Computed properties of CdMgZn4O6 (R3)

CdMgZn4O6 was derived from CdZn5O6 (R3; itself made from ZnO by substitution) by replacing 20% of the Zn by Mg in an ordered pattern.

How was it computed?
Structure relaxed by PBEsol in the program VASP. Also run on that structure: the hybrid HSE06@PBE (GPAW) and r2SCAN (VASP). Relaxed separately: the machine-learned potential MACE-MPA-0.

Computing times, on virtual CPUs of a shared server
Method | k-points | One run
PBEsol (VASP) | 5×5×5 | not given
r2SCAN (VASP) | 5×5×5 | not given
HSE06@PBE (GPAW) | 3×3×3 | 3.6 min on 4 CPUs
MACE-MPA-0 | n/a | under 1 s on 1 CPU
One run is the wall time to compute the 12-atom cell from scratch, at fixed geometry with those k-points, plus any analysis of its bands, orbitals and charges, which differs between methods.

Where are the atoms?
Trigonal, R3 (No. 146, hexagonal axes), with a = 5.725 Å, c = 15.855 Å
O 3a (0, 0, 0.0358), 9b (0.0281, 0.3279, 0.2088), 3a (0, 0, 0.6993), 3a (0, 0, 0.3760)
Mg 3a (0, 0, 0.1623)
Zn 9b (0.0025, 0.3291, 0.3331), 3a (0, 0, 0.5023)
Cd 3a (0, 0, 0.8378)

Mg has 4 O at 1.95 to 2.01 Å; Zn has 4 O at 1.96 to 2.02 Å; Cd has 4 O at 2.17 to 2.20 Å.

What does the calculation predict?
Property | Method and value
Band gap (eV) | PBEsol gives 0.83, HSE06@PBE gives 2.61, r2SCAN gives 1.36
Formation energy (eV/atom) | PBEsol gives −1.604, MACE-MPA-0 gives −1.689
Volume per atom (Å³) | PBEsol gives 12.50, MACE-MPA-0 gives 13.03
Bulk modulus (GPa) | MACE-MPA-0 gives 114
Harmonic-mean electron mass (m_e) | PBEsol gives 0.155
Harmonic-mean hole mass (m_e) | PBEsol gives 0.47

In PBEsol the gap is direct; the valence edge is mainly O p and Zn d; the conduction edge is mainly Zn s and O s.

What is known of its stability?
At 0 K, MACE-MPA-0 finds no imaginary vibration at the zone centre.